Crystal record: Hf2Nb2CoNiGe4 (Cm)

Hf2Nb2CoNiGe4 was modelled from HfNbNiGe2 (C2/m) by replacing 50% of the Ni by Co in an ordered pattern.

How was it computed?
Structure relaxed by r2SCAN in the program VASP. Relaxed separately: PBEsol (VASP) and the machine-learned potential PET-OMat-S.

Computing times, on virtual CPUs of a shared Intel Xeon server
Method | k-points | One run
r2SCAN (VASP) | 10×10×4 | not given
r2SCAN (GPAW) | 10×10×4 | 9 min on 8 CPUs
PBEsol (VASP) | 10×10×4 | not given
PET-OMat-S | n/a | under 1 s on 1 CPU
One run is the wall time to compute the 10-atom cell from scratch, at fixed geometry with those k-points, plus any analysis of its bands, orbitals and charges, which differs between methods.

The properties listed below are for a state with no moment on Co or Ni. The density of states is a broadened average over interpolated bands, and can be 20% or more from the value at the Fermi level itself.

Where are the atoms?
The crystal is monoclinic (Cm). Its primitive cell in fractional coordinates:
a, b, c = 5.162, 5.162, 9.43 Å; α, β, γ = 115.51°, 115.51°, 44.62°
Co 0.2857 0.2857 0.161
Ni 0.713 0.713 0.8364
Ge 0.346 0.346 0.9372
Ge 0.6565 0.6565 0.0642
Ge 0.4654 0.4654 0.6146
Ge 0.5323 0.5323 0.385
Nb 0.1836 0.1836 0.6023
Nb 0.815 0.815 0.3954
Hf 0.007 0.007 0.179
Hf 0.9956 0.9956 0.8251

What is known of its stability?
At 0 K, PET-OMat-S finds no imaginary vibration in a supercell of 40 atoms. Its r2SCAN energy of mixing from HfNbNiGe2 and HfNbCoGe2 in the C2/m structure is +4 meV/atom.

What does the calculation predict?
Property | r2SCAN | PBEsol | PET-OMat-S
Formation energy (eV/atom) | −0.572 | −0.627 | −0.550
Volume per atom (Å³) | 15.63 | 15.40 | 15.97
Bulk modulus (GPa) | n/a | n/a | 164
Density of states within 0.4 eV of E_F (states/eV per atom) | 0.53 | 0.56 | n/a

It has no band gap in r2SCAN, and the states at the Fermi level are mainly Nb d, Co d and Hf d.